Relaxed structures from a DFT study of interstitial W in Ga2O3 (C2/m)

They can include metastable forms and reference structures, such as a clean host or a free molecule. Learned potentials proposed many of the starting structures, and made any amorphous part.

A periodic cell (Ga64O96W, charge +4, atomic moments summing to 1.9 μB), relaxed in r2SCAN:
161
Lattice="0 -12.1589 0 10.8679 0 5.6456 -2.7772 -6.0795 11.2817" pbc="T T T"
O -0.307 -4.583 1.35
O -0.294 -1.516 1.309
O -0.308 -10.61 1.352
O -0.296 -7.596 1.377
Ga 0.606 -12.135 1.745
Ga 0.712 -9.106 1.664
Ga 0.715 -6.085 1.663
Ga 0.604 -3.057 1.748
O 3.509 -10.578 2.244
O 3.562 -7.596 2.2
O 3.508 -4.615 2.243
O 3.473 -1.516 2.223
O 1.152 -9.125 3.444
O 1.15 -6.073 3.444
O 1.182 -12.167 3.466
O 1.183 -3.031 3.468
Ga 4.035 -10.616 4.007
Ga 4.071 -7.596 3.96
Ga 4.037 -4.576 4.006
Ga 3.999 -1.517 4.001
O 4.999 -12.154 4.249
O 4.998 -3.038 4.25
O 5.056 -9.117 4.265
O 5.056 -6.076 4.264
Ga 0.808 -13.679 4.642
Ga 0.827 -10.648 4.607
Ga 6.964 -9.114 4.56
Ga 0.846 -7.599 4.589
Ga 6.963 -6.077 4.56
Ga 0.827 -4.552 4.609
Ga 6.873 -12.13 4.658
Ga 6.873 -3.063 4.659
O 2.679 -13.68 5.322
O 8.801 -12.153 5.291
O 2.704 -10.645 5.307
O 8.846 -9.132 5.262
O 2.731 -7.599 5.26
O 8.845 -6.058 5.261
O 2.705 -4.555 5.306
O 8.802 -3.041 5.288
O 0.633 -12.144 6.026
O 6.774 -10.632 5.98
O 0.676 -9.123 5.997
O 6.8 -7.597 5.965
O 0.676 -6.076 5.999
O 6.773 -4.563 5.981
O 0.633 -3.06 6.027
O 6.747 -1.519 6.027
Ga 2.606 -9.147 6.628
Ga 8.671 -7.598 6.645
Ga 2.606 -6.054 6.628
Ga 2.515 -12.163 6.729
Ga 8.652 -10.63 6.68
Ga 8.651 -4.565 6.678
Ga 2.515 -3.041 6.729
Ga 8.632 -1.518 6.699
O -1.711 -13.681 7.027
O 4.423 -12.16 7.023
O 4.48 -9.123 7.039
O 4.48 -6.079 7.038
O 4.423 -3.042 7.024
O -1.726 -10.613 7.08
O -1.57 -7.602 7.101
O -1.731 -4.591 7.084
Ga -0.716 -15.199 7.309
Ga 5.408 -13.681 7.327
Ga -0.715 -12.165 7.308
Ga 5.443 -10.661 7.28
Ga -0.633 -9.175 7.283
Ga 5.48 -7.601 7.287
Ga -0.635 -6.029 7.284
Ga 5.442 -4.541 7.282
O 2.281 -7.601 7.745
O 8.325 -12.152 7.844
O 8.297 -9.11 7.821
O 8.296 -6.087 7.82
O 8.328 -3.045 7.844
O 2.159 -13.681 7.877
O 2.176 -10.591 7.873
O 2.181 -4.611 7.874
O 5.967 -10.698 9.044
O 5.969 -4.505 9.046
O -0.205 -15.221 9.072
O 5.916 -13.681 9.087
O -0.205 -12.139 9.071
O -0.118 -8.976 9.101
Ga 1.238 -7.6 9.138
O 6.007 -7.602 9.063
O -0.119 -6.225 9.103
Ga 8.874 -9.142 9.541
Ga 8.875 -6.06 9.539
Ga 2.669 -13.682 9.633
Ga 8.765 -12.171 9.623
Ga 2.677 -10.592 9.636
Ga 2.678 -4.611 9.638
Ga 8.763 -3.033 9.624
O 3.646 -15.226 9.921
O 9.775 -13.681 9.911
O 3.646 -12.135 9.918
O 9.786 -10.668 9.936
O 9.785 -4.534 9.937
O 3.713 -9.062 9.975
O 9.772 -7.601 9.98
O 3.716 -6.139 9.976
Ga 5.666 -9.183 10.105
Ga 5.671 -6.019 10.108
Ga 5.545 -15.181 10.241
Ga -0.55 -13.678 10.225
Ga 5.546 -12.181 10.241
Ga -0.553 -16.674 10.279
Ga -0.548 -10.679 10.269
Ga -0.932 -7.596 10.542
O 1.303 -16.771 10.937
O 7.435 -15.204 10.94
O 1.322 -13.678 10.927
O 7.436 -12.159 10.938
O 1.302 -10.586 10.935
O 7.52 -9.141 10.898
O 7.521 -6.066 10.896
O 1.297 -7.601 10.992
W 3.358 -7.599 11.288
O -0.735 -15.197 11.631
O 5.379 -13.678 11.643
O -0.733 -12.152 11.629
O 5.398 -10.585 11.632
O 5.413 -7.594 11.579
O 5.399 -4.611 11.634
O -0.818 -9.129 11.673
O -0.818 -6.059 11.669
Ga 7.633 -7.602 12.021
Ga 1.155 -15.176 12.328
Ga 7.251 -13.677 12.344
Ga 1.156 -12.176 12.328
Ga 7.255 -10.681 12.29
Ga 7.249 -4.518 12.3
Ga 1.029 -9.181 12.462
Ga 1.034 -6.013 12.464
O 3.055 -12.129 12.649
O 2.983 -9.06 12.594
O 2.987 -6.134 12.595
O 3.055 -15.221 12.651
Ga 4.025 -16.763 12.933
Ga 4.032 -13.674 12.936
Ga 4.024 -10.586 12.932
Ga 5.47 -7.593 13.433
O 6.906 -15.217 13.498
O 6.907 -12.135 13.496
O 6.821 -8.972 13.467
O 6.821 -6.215 13.471
O 4.525 -16.765 14.697
O 4.542 -13.675 14.693
O 4.52 -10.586 14.696
O 4.419 -7.596 14.821
Ga 7.416 -15.19 15.261
Ga 7.417 -12.155 15.26
Ga 7.336 -9.168 15.285
Ga 7.335 -6.02 15.288
O 8.428 -16.741 15.491
O 8.412 -13.674 15.542
O 8.432 -10.605 15.486
O 8.268 -7.594 15.47

A periodic cell (Ga64O96W, charge +2, atomic moments summing to 1.9 μB), relaxed in r2SCAN:
161
Lattice="0 -12.1589 0 10.8679 0 5.6456 -2.7772 -6.0795 11.2817" pbc="T T T"
O -0.308 -10.637 1.373
O -0.267 -7.582 1.37
O -0.273 -4.556 1.372
O -0.269 -1.531 1.369
Ga 0.674 -12.153 1.684
Ga 0.671 -9.121 1.687
Ga 0.739 -6.07 1.652
Ga 0.738 -3.042 1.652
O 3.496 -10.633 2.23
O 3.469 -7.527 2.239
O 3.558 -4.553 2.18
O 3.475 -1.577 2.242
O 1.197 -12.145 3.44
O 1.197 -9.13 3.441
O 1.173 -6.08 3.432
O 1.171 -3.034 3.433
Ga 4.068 -4.554 3.935
Ga 4.04 -10.633 3.993
Ga 4.051 -7.581 3.98
Ga 4.052 -1.526 3.984
O 5.031 -12.158 4.28
O 5.031 -9.107 4.273
O 5.064 -6.071 4.261
O 5.064 -3.037 4.262
Ga 6.986 -6.076 4.544
Ga 6.985 -3.038 4.548
Ga 0.841 -13.662 4.581
Ga 0.83 -10.639 4.607
Ga 0.84 -7.612 4.58
Ga 0.852 -4.558 4.576
Ga 6.907 -12.196 4.726
Ga 6.904 -9.075 4.731
O 2.734 -4.556 5.241
O 2.717 -13.664 5.291
O 8.857 -12.195 5.349
O 2.701 -10.637 5.308
O 2.718 -7.61 5.289
O 8.855 -6.084 5.269
O 8.855 -3.028 5.269
O 8.862 -9.078 5.353
O 6.821 -4.558 5.917
O 0.647 -12.168 6.011
O 0.647 -9.108 6.011
O 6.781 -7.571 6.004
O 0.669 -6.101 5.969
O 0.666 -3.015 5.97
O 6.779 -1.544 6.004
O 6.76 -10.63 6.138
Ga 2.556 -6.112 6.605
Ga 8.697 -4.555 6.647
Ga 2.554 -3.006 6.608
Ga 2.518 -12.156 6.715
Ga 8.644 -10.634 6.737
Ga 2.517 -9.124 6.716
Ga 8.698 -7.593 6.694
Ga 8.695 -1.521 6.693
O 4.421 -12.157 7.034
O -1.709 -10.632 7.007
O 4.42 -9.122 7.029
O 4.432 -6.08 7.022
O 4.432 -3.043 7.024
O -1.706 -13.719 7.057
O -1.706 -7.549 7.059
O -1.575 -4.557 7.065
Ga 5.455 -4.562 7.149
Ga -0.595 -15.173 7.331
Ga 5.42 -13.669 7.268
Ga -0.717 -12.159 7.286
Ga -0.715 -9.106 7.288
Ga 5.421 -7.612 7.267
Ga -0.591 -6.098 7.329
Ga 5.4 -10.639 7.375
O 2.092 -4.561 7.69
O 8.335 -6.07 7.819
O 8.332 -3.044 7.821
O 2.203 -13.716 7.873
O 8.315 -12.177 7.871
O 2.175 -10.64 7.87
O 8.316 -9.095 7.873
O 2.204 -7.562 7.873
O 6.038 -4.567 8.873
O 5.922 -13.65 9.037
O -0.214 -12.158 9.049
O 5.919 -7.637 9.037
O -0.131 -15.227 9.111
O 5.902 -10.643 9.128
O -0.212 -9.107 9.051
O -0.125 -6.043 9.111
Ga 2.454 -4.567 9.403
Ga 8.9 -6.1 9.549
Ga 8.782 -12.147 9.635
Ga 2.669 -10.644 9.632
Ga 8.785 -9.129 9.636
Ga 8.9 -3.017 9.55
Ga 2.656 -13.704 9.656
Ga 2.653 -7.584 9.657
O 9.81 -13.644 9.924
O 3.652 -12.181 9.929
O 9.787 -10.639 9.929
O 3.651 -9.105 9.926
O 9.811 -7.631 9.924
O 9.806 -4.559 9.942
O 3.635 -15.306 9.99
Ga 5.716 -15.208 10.028
Ga 5.704 -6.084 10.035
O 3.632 -5.98 9.994
Ga -0.559 -13.66 10.217
Ga -0.559 -10.633 10.208
Ga -0.56 -7.606 10.22
Ga -0.623 -16.715 10.268
Ga 5.551 -12.164 10.266
Ga 5.549 -9.123 10.264
O 7.553 -15.17 10.878
O 1.293 -13.663 10.931
O 7.441 -12.171 10.936
O 1.323 -10.635 10.918
O 7.441 -9.104 10.936
O 1.296 -7.604 10.937
O 7.554 -6.114 10.877
O 1.442 -16.717 11.001
O 5.576 -4.564 11.257
O -0.773 -15.215 11.63
O 5.399 -13.732 11.623
O -0.741 -12.149 11.6
O -0.739 -9.115 11.603
O 5.397 -7.539 11.617
O -0.768 -6.054 11.629
O 5.387 -10.637 11.653
W 3.6 -16.708 11.753
Ga 7.558 -4.564 12.071
Ga 7.266 -13.667 12.301
Ga 1.15 -12.143 12.306
Ga 7.256 -10.633 12.343
Ga 1.151 -9.121 12.31
Ga 7.267 -7.599 12.294
Ga 1.007 -15.129 12.421
Ga 1.017 -6.136 12.421
O 2.895 -15.096 12.673
O 3.056 -12.164 12.668
O 3.057 -9.098 12.666
O 2.909 -6.159 12.688
Ga 4.055 -13.693 12.949
Ga 4.034 -10.631 12.934
Ga 4.06 -7.573 12.951
Ga 5.292 -16.681 13.472
O 6.816 -15.35 13.472
O 6.911 -12.182 13.484
O 6.909 -9.081 13.482
O 6.806 -5.905 13.465
O 4.551 -13.721 14.718
O 4.571 -10.635 14.681
O 4.55 -7.552 14.722
O 4.632 -16.714 15.111
Ga 7.375 -15.189 15.298
Ga 7.411 -12.154 15.252
Ga 7.411 -9.105 15.25
Ga 7.363 -6.074 15.288
O 8.372 -16.715 15.52
O 8.403 -13.694 15.494
O 8.398 -10.63 15.521
O 8.401 -7.564 15.491

A periodic cell (Ga64O96W, charge +6), relaxed in r2SCAN:
161
Lattice="0 -12.1589 0 10.8679 0 5.6456 -2.7772 -6.0795 11.2817" pbc="T T T"
O -0.308 -10.64 1.441
O -0.306 -7.59 1.441
O -0.316 -4.572 1.424
O -0.319 -1.498 1.423
Ga 0.647 -9.115 1.485
Ga 0.716 -12.169 1.704
Ga 0.717 -6.061 1.705
Ga 0.674 -3.034 1.665
O 3.498 -4.573 2.199
O 3.5 -1.499 2.199
O 3.495 -10.48 2.356
O 3.491 -7.75 2.362
O 1.26 -9.118 3.368
O 1.206 -3.036 3.439
O 1.159 -12.107 3.493
W 3.184 -9.116 3.453
O 1.158 -6.123 3.494
Ga 4.007 -4.572 3.956
Ga 4.012 -1.501 3.955
O 5.139 -12.214 4.154
O 5.137 -6.014 4.156
O 4.999 -3.037 4.238
O 4.932 -9.118 4.305
Ga 7.049 -12.248 4.509
Ga 7.08 -9.115 4.533
Ga 7.049 -5.982 4.511
Ga 0.815 -13.688 4.583
Ga 0.81 -4.541 4.588
Ga 6.914 -3.036 4.616
Ga 0.63 -10.712 4.684
Ga 0.63 -7.518 4.685
O 2.822 -10.425 5.144
O 2.821 -7.813 5.142
Ga 4.658 -7.354 5.247
O 2.718 -13.604 5.324
O 8.817 -12.101 5.317
Ga 4.659 -10.88 5.251
O 8.837 -9.115 5.334
O 8.819 -6.128 5.317
O 2.716 -4.626 5.325
O 8.817 -3.036 5.351
O 6.554 -10.604 5.922
O 0.629 -9.115 5.923
O 6.551 -7.624 5.925
O 0.649 -12.117 6.043
O 0.647 -6.113 6.045
O 6.77 -4.567 5.984
O 0.683 -3.034 5.997
O 6.768 -1.508 5.986
Ga 8.692 -10.653 6.699
Ga 2.49 -9.115 6.736
Ga 8.693 -7.579 6.699
Ga 8.643 -4.54 6.737
Ga 2.559 -3.032 6.671
Ga 8.64 -1.534 6.737
Ga 2.445 -12.229 6.795
Ga 2.441 -5.997 6.8
O 4.481 -11.992 6.911
O 4.476 -6.234 6.909
O -1.674 -10.645 6.987
O 4.527 -9.115 7.02
O -1.675 -7.587 6.984
O 4.449 -3.034 7.013
O -1.676 -13.698 7.051
O -1.676 -4.53 7.051
Ga -0.649 -15.193 7.324
Ga 5.445 -13.654 7.288
Ga -0.733 -12.164 7.345
Ga -0.731 -9.115 7.305
Ga -0.737 -6.066 7.344
Ga 5.444 -4.572 7.283
Ga 5.637 -10.57 7.583
Ga 5.625 -7.653 7.583
O 8.196 -12.125 7.844
O 2.189 -10.638 7.816
O 8.121 -9.117 7.803
O 2.19 -7.59 7.815
O 8.199 -6.108 7.844
O 2.202 -13.711 7.892
O 2.197 -4.513 7.891
O 8.263 -3.037 7.9
O -0.182 -15.196 9.112
O 5.831 -13.638 9.073
O -0.203 -12.146 9.099
O -0.187 -9.117 9.052
O -0.202 -6.089 9.098
O 5.833 -4.594 9.069
O 6.028 -10.612 9.284
O 6.029 -7.619 9.281
Ga 2.738 -13.652 9.636
Ga 8.711 -12.166 9.629
Ga 2.633 -10.613 9.623
Ga 8.61 -9.114 9.614
Ga 2.634 -7.615 9.623
Ga 8.711 -6.063 9.628
Ga 2.734 -4.577 9.633
Ga 8.791 -3.035 9.665
O 9.691 -10.603 9.84
O 9.69 -7.627 9.838
O 9.774 -13.651 9.922
O 3.668 -12.104 9.875
O 3.669 -9.114 9.852
O 3.668 -6.124 9.871
O 9.773 -4.579 9.924
O 3.637 -15.196 10.016
Ga -0.583 -16.739 10.211
Ga 5.575 -15.195 10.228
Ga -0.582 -13.655 10.213
Ga -0.595 -10.612 10.221
Ga -0.595 -7.623 10.221
Ga 5.551 -12.177 10.349
Ga 5.551 -6.052 10.346
Ga 5.518 -9.116 10.456
O 1.357 -16.776 10.932
O 7.423 -15.195 10.94
O 1.358 -13.617 10.935
O 1.294 -10.617 10.91
O 1.294 -7.616 10.909
O 7.435 -12.186 10.985
O 7.424 -9.115 11.033
O 7.435 -6.043 10.984
O -0.767 -9.116 11.629
O -0.657 -15.196 11.65
O 5.359 -13.68 11.658
O -0.714 -12.218 11.692
O 5.355 -10.65 11.72
O 5.356 -7.579 11.719
O -0.714 -6.014 11.692
O 5.359 -4.549 11.656
Ga 1.295 -15.198 11.967
Ga 1.152 -12.057 12.257
Ga 1.088 -9.116 12.347
Ga 1.154 -6.177 12.256
Ga 7.278 -13.682 12.356
Ga 7.268 -10.64 12.406
Ga 7.268 -7.589 12.405
Ga 7.279 -4.548 12.355
O 2.994 -9.116 12.638
O 3 -12.168 12.678
O 3.004 -6.063 12.674
O 2.992 -15.194 12.759
Ga 4.036 -16.721 12.953
Ga 4.036 -13.667 12.954
Ga 3.989 -10.627 12.972
Ga 3.991 -7.607 12.972
O 6.885 -15.195 13.507
O 6.927 -12.175 13.532
O 6.951 -9.114 13.541
O 6.927 -6.055 13.532
O 4.535 -16.716 14.723
O 4.532 -13.672 14.724
O 4.594 -10.573 14.696
O 4.592 -7.658 14.696
Ga 7.41 -15.195 15.247
Ga 7.409 -12.164 15.296
Ga 7.362 -9.116 15.318
Ga 7.407 -6.069 15.296
O 8.385 -16.7 15.633
O 8.385 -13.691 15.632
O 8.38 -10.638 15.598
O 8.38 -7.594 15.598

A periodic cell (Ga64O96W, charge +3, atomic moments summing to 1 μB), relaxed in r2SCAN:
161
Lattice="0 -12.1589 0 10.8679 0 5.6456 -2.7772 -6.0795 11.2817" pbc="T T T"
O -0.294 -1.515 1.32
O -0.285 -10.605 1.367
O -0.277 -7.594 1.384
O -0.283 -4.585 1.366
Ga 0.614 -12.14 1.746
Ga 0.727 -9.102 1.683
Ga 0.73 -6.086 1.681
Ga 0.614 -3.05 1.745
O 3.471 -10.584 2.244
O 3.541 -7.593 2.197
O 3.469 -4.605 2.246
O 3.443 -1.515 2.246
O 1.189 -12.168 3.471
O 1.173 -9.123 3.461
O 1.169 -6.071 3.462
O 1.188 -3.027 3.471
Ga 4.03 -10.619 4.001
Ga 4.061 -7.594 3.955
Ga 4.031 -4.568 4.002
Ga 3.995 -1.514 4.011
O 5.007 -12.155 4.256
O -1.057 -10.668 4.299
O 5.054 -9.116 4.252
O -1.063 -7.599 4.317
O 5.053 -6.072 4.252
O -1.058 -4.53 4.303
O 5.007 -3.033 4.259
Ga 6.974 -9.113 4.544
Ga 6.974 -6.077 4.546
Ga 0.82 -13.678 4.647
Ga 0.838 -10.648 4.618
Ga 0.857 -7.598 4.606
Ga 0.838 -4.546 4.619
Ga 6.878 -12.128 4.709
Ga 6.878 -3.063 4.712
O 2.678 -13.679 5.338
O 8.816 -12.119 5.345
O 2.706 -10.646 5.318
O 8.854 -9.13 5.262
O 2.734 -7.598 5.276
O 8.854 -6.062 5.261
O 2.705 -4.552 5.32
O 8.816 -3.077 5.343
O 6.815 -7.597 5.917
O 0.64 -12.137 6.043
O 6.772 -10.621 5.994
O 0.672 -9.118 6.021
O 0.671 -6.083 6.025
O 6.773 -4.575 5.997
O 0.639 -3.065 6.045
O 6.744 -1.52 6.11
Ga 8.685 -7.595 6.644
Ga 8.671 -10.629 6.69
Ga 2.587 -9.148 6.654
Ga 2.583 -6.055 6.655
Ga 8.672 -4.564 6.69
Ga 8.631 -1.518 6.727
Ga 2.509 -12.158 6.755
Ga 2.509 -3.047 6.755
O -1.707 -13.682 7.029
O 4.413 -12.166 7.031
O 4.463 -9.133 7.011
O 4.461 -6.073 7.013
O 4.412 -3.04 7.034
O -1.732 -10.601 7.092
O -1.644 -7.604 7.083
O -1.733 -4.607 7.096
Ga 5.457 -7.603 7.178
Ga -0.728 -15.211 7.31
Ga -0.727 -12.154 7.308
Ga 5.432 -10.665 7.275
Ga -0.661 -9.143 7.29
Ga -0.662 -6.065 7.297
Ga 5.43 -4.541 7.276
Ga 5.393 -13.682 7.372
O 8.336 -9.111 7.818
O 2.272 -7.603 7.777
O 8.335 -6.083 7.819
O 2.152 -13.682 7.894
O 8.341 -12.144 7.871
O 2.201 -10.582 7.913
O 2.199 -4.622 7.913
O 8.347 -3.05 7.872
O 6.101 -7.609 8.878
O 5.952 -10.707 9.035
O 5.956 -4.505 9.035
O -0.23 -15.227 9.076
O 5.896 -13.685 9.126
O -0.228 -12.133 9.073
O -0.116 -8.949 9.115
O -0.118 -6.269 9.122
Ga 1.311 -7.612 9.236
Ga 8.896 -9.139 9.548
Ga 8.897 -6.059 9.548
Ga 2.667 -13.685 9.649
Ga 8.781 -12.167 9.646
Ga 8.78 -3.031 9.648
Ga 2.714 -10.554 9.684
Ga 2.714 -4.654 9.682
O 3.639 -15.234 9.936
O 9.79 -13.678 9.933
O 3.638 -12.133 9.933
Ga 5.713 -9.136 10.012
Ga 5.72 -6.082 10.005
O 3.747 -9.025 10.059
O 3.754 -6.177 10.058
Ga -0.556 -13.677 10.224
Ga -0.574 -16.686 10.272
Ga 5.54 -15.2 10.27
Ga 5.539 -12.171 10.27
Ga -0.571 -10.665 10.26
Ga -1.008 -7.594 10.467
O 1.284 -16.767 10.926
O 7.443 -15.202 10.947
O 1.309 -13.678 10.931
O 7.443 -12.162 10.946
O 1.285 -10.589 10.926
O 7.554 -9.176 10.878
O 7.552 -6.036 10.877
O 1.445 -7.6 11.072
O 5.596 -7.607 11.261
W 3.511 -7.598 11.501
O -0.744 -15.206 11.626
O -0.743 -12.144 11.623
O 5.388 -10.629 11.635
O -0.827 -9.097 11.645
O -0.829 -6.089 11.648
O 5.389 -4.569 11.639
O 5.378 -13.68 11.659
Ga 7.501 -7.608 12.041
Ga 1.144 -15.183 12.328
Ga 1.143 -12.162 12.327
Ga 7.236 -10.663 12.287
Ga 7.233 -4.54 12.291
Ga 7.251 -13.68 12.352
Ga 1 -9.165 12.445
Ga 1.001 -6.024 12.443
O 2.915 -9.126 12.634
O 2.913 -6.067 12.631
O 3.039 -15.219 12.665
O 3.038 -12.13 12.663
Ga 4.034 -16.753 12.942
Ga 4.021 -13.674 12.931
Ga 4.037 -10.599 12.943
Ga 5.176 -7.59 13.339
O 6.715 -8.964 13.417
O 6.715 -6.231 13.418
O 6.921 -15.224 13.5
O 6.919 -12.134 13.499
O 4.531 -16.77 14.711
O 4.549 -13.674 14.677
O 4.53 -10.581 14.713
O 4.605 -7.596 15.021
Ga 7.233 -9.163 15.224
Ga 7.232 -6.032 15.225
Ga 7.426 -15.205 15.263
Ga 7.426 -12.149 15.261
O 8.186 -7.597 15.431
O 8.398 -16.786 15.475
O 8.411 -13.677 15.547
O 8.4 -10.568 15.472

A periodic cell (Ga64O96W, charge +5, atomic moments summing to 1 μB), relaxed in r2SCAN:
161
Lattice="0 -12.1589 0 10.8679 0 5.6456 -2.7772 -6.0795 11.2817" pbc="T T T"
Ga 0.04 -0.185 0.379
Ga 0.077 -8.891 0.47
O -0.284 -10.631 1.324
O -0.274 -4.543 1.396
Ga 0.721 -6.071 1.673
Ga 0.711 -3.003 1.68
W 1.56 -10.752 2.171
O 3.581 -7.642 2.158
O 3.533 -4.559 2.198
O 3.59 -1.474 2.162
O 3.549 -10.644 2.268
O 1.258 -12.089 3.292
O 1.221 -9.303 3.392
O 1.243 -6.104 3.423
O 1.219 -3.03 3.437
Ga 4.029 -7.591 3.945
Ga 4.058 -4.559 3.973
Ga 4.037 -1.526 3.951
Ga 4.094 -10.627 4.128
O 5.056 -12.159 4.221
O 5.062 -9.106 4.221
O 5.053 -6.092 4.218
O 5.056 -3.026 4.223
O -1.045 -7.621 4.262
O -1.036 -4.567 4.28
Ga 0.814 -13.761 4.645
Ga 6.926 -12.172 4.602
Ga 6.93 -9.101 4.596
Ga 0.846 -7.594 4.56
Ga 6.96 -6.063 4.552
Ga 0.868 -4.58 4.575
Ga 6.96 -3.055 4.559
Ga 0.701 -10.583 4.879
O 2.684 -13.636 5.24
O 2.691 -7.651 5.246
O 8.999 -12.151 5.335
O 2.661 -10.657 5.3
O 8.829 -6.088 5.303
O 2.723 -4.558 5.285
O 8.827 -3.041 5.304
O 9.028 -9.137 5.358
O 6.778 -4.563 5.944
O 0.61 -12.186 5.952
O 6.776 -10.637 5.969
O 0.615 -9.068 6.019
O 6.778 -7.64 5.974
O 0.67 -6.085 5.978
O 0.661 -3.054 6.003
O 6.776 -1.484 5.976
Ga 2.54 -12.173 6.694
Ga 2.536 -9.109 6.716
Ga 2.536 -6.073 6.684
Ga 8.676 -4.558 6.675
Ga 2.546 -3.063 6.693
Ga 8.534 -10.629 6.785
Ga 8.543 -7.503 6.781
Ga 8.55 -1.609 6.776
O -1.685 -10.64 6.938
O -1.699 -13.722 7.049
O 4.441 -12.155 6.962
O 4.438 -9.139 6.96
O 4.433 -6.087 6.974
O 4.438 -3.04 6.979
O -1.714 -7.561 7.058
O 10.451 -7.512 7.14
O -1.701 -4.577 7.06
O 10.459 -1.556 7.107
Ga -0.678 -15.227 7.29
Ga 5.417 -13.679 7.286
Ga -0.746 -12.174 7.263
Ga 5.418 -10.646 7.322
Ga -0.762 -9.102 7.295
Ga 5.411 -7.609 7.275
Ga -0.653 -6.078 7.275
Ga 5.447 -4.566 7.253
O 2.147 -13.686 7.822
O 2.131 -10.649 7.827
O 2.16 -7.595 7.835
O 8.267 -12.168 7.852
O 8.265 -9.099 7.86
O 8.229 -6.013 7.879
O 2.139 -4.566 7.86
O 8.234 -3.099 7.875
O 5.899 -13.668 9.05
O -0.245 -12.13 9.025
O -0.25 -9.147 9.049
O 5.892 -7.622 9.039
O 5.87 -4.564 9.028
O -0.251 -15.206 9.104
O 5.931 -10.649 9.069
O -0.228 -6.095 9.091
Ga 2.677 -13.677 9.58
Ga 8.781 -12.177 9.62
Ga 2.611 -10.649 9.605
Ga 8.797 -9.122 9.619
Ga 2.687 -7.614 9.59
Ga 8.845 -6.082 9.6
Ga 2.683 -4.566 9.609
Ga 8.836 -3.057 9.6
O 9.805 -10.657 9.839
O 3.628 -15.195 9.925
O 9.818 -13.674 9.892
O 3.629 -12.15 9.888
O 3.63 -9.149 9.886
O 3.632 -6.091 9.937
Ga -0.496 -13.611 10.122
Ga -0.5 -7.66 10.15
Ga -0.531 -16.735 10.18
Ga 5.551 -15.202 10.172
Ga 5.545 -12.16 10.225
Ga -0.596 -10.641 10.242
Ga 5.547 -9.133 10.213
Ga 5.556 -6.09 10.165
O 7.47 -6.101 10.846
O 7.472 -15.19 10.857
O 1.294 -13.734 10.887
O 7.459 -12.165 10.922
O 1.272 -10.643 10.927
O 7.462 -9.134 10.913
O 1.31 -7.56 10.898
O 1.324 -16.724 10.984
O 5.404 -4.557 11.539
O 5.39 -13.663 11.597
O -0.76 -12.228 11.595
O 5.402 -10.649 11.638
O -0.76 -9.051 11.606
O 5.391 -7.639 11.582
O -0.868 -5.91 11.745
O -0.873 -15.455 11.799
Ga 7.315 -4.567 12.118
Ga 7.278 -13.666 12.235
Ga 7.279 -7.636 12.216
Ga 1.303 -15.148 12.273
Ga 1.141 -12.152 12.34
Ga 7.255 -10.649 12.348
Ga 1.144 -9.125 12.342
Ga 1.338 -6.138 12.266
O 3.049 -12.182 12.646
O 3.133 -15.233 12.717
O 3.055 -9.098 12.652
O 3.155 -6.053 12.724
Ga 4.103 -13.669 12.943
Ga 4.033 -10.641 12.91
Ga 4.124 -7.617 12.945
Ga 4.216 -16.717 12.957
O 6.831 -15.234 13.309
O 6.784 -6.068 13.271
O 6.989 -12.209 13.509
O 6.978 -9.091 13.502
O 4.619 -13.704 14.723
O 4.56 -10.638 14.674
O 4.631 -7.57 14.728
O 4.701 -16.715 14.765
Ga 7.219 -15.291 15.016
Ga 7.169 -6.068 14.97
Ga 7.385 -12.199 15.293
Ga 7.379 -9.12 15.287
O 8.287 -16.778 15.546
O 8.376 -10.655 15.563
O 8.353 -13.86 15.693
O 8.328 -7.457 15.655

A periodic cell (Ga32O48W, charge +2, atomic moments summing to 1.8 μB), relaxed in r2SCAN:
81
Lattice="7.5168 1.5199 -5.6385 -6.1282 7.5993 -0.0024 4.7396 7.5993 5.6432" pbc="T T T"
O 3.396 6.166 -5.27
Ga 5.269 3.128 -4.824
Ga 5.245 6.077 -4.595
O 7.069 2.946 -4.121
O 0.959 7.693 -4.107
Ga 8.044 4.509 -3.89
Ga 2.048 6.19 -3.941
O 4.79 1.547 -3.84
Ga 3.433 9.129 -3.57
O 4.882 4.549 -3.468
O 4.852 7.768 -3.447
W 0.444 9.11 -2.685
O 2.691 2.886 -2.167
O 2.677 6.067 -2.204
O 8.727 7.553 -2.216
O 2.627 12.145 -2.197
O 2.456 9.109 -2.075
Ga -1.927 9.074 -2.023
Ga 5.417 4.472 -1.701
Ga -0.601 6.12 -1.727
Ga 5.486 7.563 -1.65
Ga 5.473 10.631 -1.593
O 0.36 4.562 -1.41
O 6.407 6.018 -1.443
O 6.456 9.099 -1.423
O 0.437 10.662 -1.379
O 6.413 12.173 -1.428
O 0.475 7.562 -1.348
Ga 2.255 4.546 -1.056
Ga 8.308 6.055 -1.074
Ga 8.346 9.124 -1.133
Ga 2.298 7.485 -0.884
Ga 2.269 10.737 -0.877
Ga 1.899 1.538 -0.758
O 10.192 9.114 -0.497
O 4.109 4.49 -0.355
O -1.966 6.117 -0.395
O 4.114 13.643 -0.381
O 4.163 7.592 -0.35
O 4.145 10.653 -0.31
O -2.2 9.145 -0.146
O -4.213 7.538 0.278
O 8.116 7.555 0.26
O 8.104 10.712 0.262
O 1.902 3.055 0.436
O 2.108 5.997 0.375
O 2.119 9.131 0.383
O 2.05 12.196 0.398
Ga -1.833 7.585 0.83
Ga 3.893 15.138 0.83
Ga 3.996 6.052 1.051
Ga 3.982 9.137 1.076
Ga -2.241 10.646 1.073
Ga 3.957 12.195 1.089
O -0.381 4.579 1.404
O 5.871 6.096 1.404
O -0.113 7.579 1.396
O 5.875 9.156 1.401
O -0.316 10.62 1.399
O 5.863 12.207 1.429
Ga 6.863 7.623 1.632
Ga 0.786 5.987 1.668
Ga 0.792 9.167 1.652
Ga 6.869 10.688 1.662
Ga 0.694 12.152 1.681
O 3.568 4.547 2.191
O 3.59 7.587 2.151
O 3.556 10.67 2.191
O 3.523 13.721 2.189
O -2.709 8.952 2.287
O 1.204 9.165 3.422
O 1.186 12.201 3.449
O 1.29 15.36 3.444
Ga 4.025 7.584 3.915
Ga 3.996 10.717 3.945
Ga -2.085 12.174 3.95
O -1.079 13.691 4.229
O 4.908 9.157 4.273
Ga 0.773 10.676 4.56
Ga 0.814 13.695 4.598
O 2.677 10.728 5.252
